Monoclinic Zn3Sb2S2Cl8 from first principles

This crystal was built from Hg3Bi2S2Cl8 (C2/m) by replacing Hg by Zn, then replacing Bi by Sb.

VASP relaxed the cell in PBEsol, with PBE PAW potentials (S, Cl, Zn, Sb), a 450 eV cutoff, Gaussian smearing of 0.02 eV. That geometry also served for the hybrid HSE06@PBE (GPAW). A copy was also relaxed with the machine-learned potential PET-MAD-S 1.6.

Computing times, on virtual CPUs of a shared server
Method | k-points | One run
PBEsol (VASP) | 5×5×4 | not given
GLLB-SC (GPAW) | 5×5×4 | 5.8 min on 6 CPUs
HSE06@PBE (GPAW) | 3×3×2 | 11 min on 4 CPUs
PET-MAD-S 1.6 | n/a | 2 s on 1 CPU
One run is the wall time to compute the 15-atom cell from scratch, at fixed geometry with those k-points, plus any analysis of its bands, orbitals and charges, which differs between methods.

A machine-learned potential finds that this structure, once disturbed, distorts and gains at least 22 meV per atom. The HSE06@PBE k-mesh misses a band edge, which was reached by a step of 0.12 eV along the PBEsol bands. The formation energy's elemental references include the S8 molecule.

Band gap (eV): PBEsol gives 2.54, HSE06@PBE gives 3.61
Formation energy (eV/atom): PBEsol gives −0.829, PET-MAD-S 1.6 gives −0.982
Volume per atom (Å³): PBEsol gives 23.21, PET-MAD-S 1.6 gives 24.24
Bulk modulus (GPa): PET-MAD-S 1.6 gives 25

In PBEsol the gap is indirect; the valence edge is mainly Cl p and S p.

At 0 K, PET-MAD-S 1.6 finds it unstable, with imaginary vibration at the zone centre (down to 73i cm⁻¹).

The crystal is monoclinic (C2/m). Its primitive cell in fractional coordinates:
a, b, c = 7.046, 7.046, 8.851 Å; α, β, γ = 111.88°, 111.88°, 61.56°
S 0.6294 0.6294 0.8826
S 0.3706 0.3706 0.1174
Cl 0.753 0.247 0.5
Cl 0.247 0.753 0.5
Cl 0.4462 0.9125 0.259
Cl 0.9125 0.4462 0.259
Cl 0.5538 0.0875 0.741
Cl 0.0875 0.5538 0.741
Cl 0.9296 0.9296 0.1442
Cl 0.0704 0.0704 0.8558
Zn 0.5 0 0
Zn 0 0.5 0
Zn 0.5 0.5 0
Sb 0.1217 0.1217 0.4107
Sb 0.8783 0.8783 0.5893